Computed properties of K2SnHfSe4 (P-1)

K2SnHfSe4 was derived from K2SnHfSe4 (P2/m) by rearranging the K and Sn atoms into a pattern of space group P-1.

r2SCAN: meta-GGA DFT (VASP), gave the structure
PBEsol: plane-wave DFT (VASP), relaxed for itself

Computing times, on virtual CPUs of a shared Intel Xeon server
Method | k-points | One run
r2SCAN (VASP) | 4×4×4 | not given
r2SCAN (GPAW) | 4×4×4 | 26 min on 8 CPUs
PBEsol (VASP) | 4×4×4 | not given
HSE06 (VASP) | 2×2×2 | not given
One run is the wall time to compute the 16-atom cell from scratch, at fixed geometry with those k-points, plus any analysis of its bands, orbitals and charges, which differs between methods.

A machine-learned potential finds that this structure, once disturbed, distorts and gains at least 38 meV per atom.

{"space_group": "P-1 (No. 2)", "abc_angstrom": [8.263, 8.437, 8.67], "angles": [62.11, 61.59, 61.12], "sites": [["K", "1a", 0, 0, 0], ["K", "1d", 0.5, 0, 0], ["K", "1c", 0, 0.5, 0], ["Sn", "1e", 0.5, 0.5, 0], ["Se", "2i", 0.2552, 0.2109, 0.29], ["Se", "2i", 0.7386, 0.2213, 0.2948], ["Se", "2i", 0.2928, 0.2251, 0.7059], ["Se", "2i", 0.2275, 0.7718, 0.2916], ["K", "1g", 0, 0.5, 0.5], ["Sn", "1h", 0.5, 0.5, 0.5], ["Hf", "1f", 0.5, 0, 0.5], ["Hf", "1b", 0, 0, 0.5]]}

Property | Method and value
Formation energy (eV/atom) | r2SCAN gives −1.140, PBEsol gives −0.977
Volume per atom (Å³) | r2SCAN gives 27.67, PBEsol gives 26.81

It has no band gap in r2SCAN. The hybrid B1WC in the program VASP has no result, as it ends with partly filled bands, in which exact exchange at long range can trap a run.

At 0 K, the machine-learned potential PET-OMat-S finds it unstable, with imaginary vibration at the zone centre (down to 92i cm⁻¹). In r2SCAN another ordering, of space group P2/m, lies 142 meV/atom lower.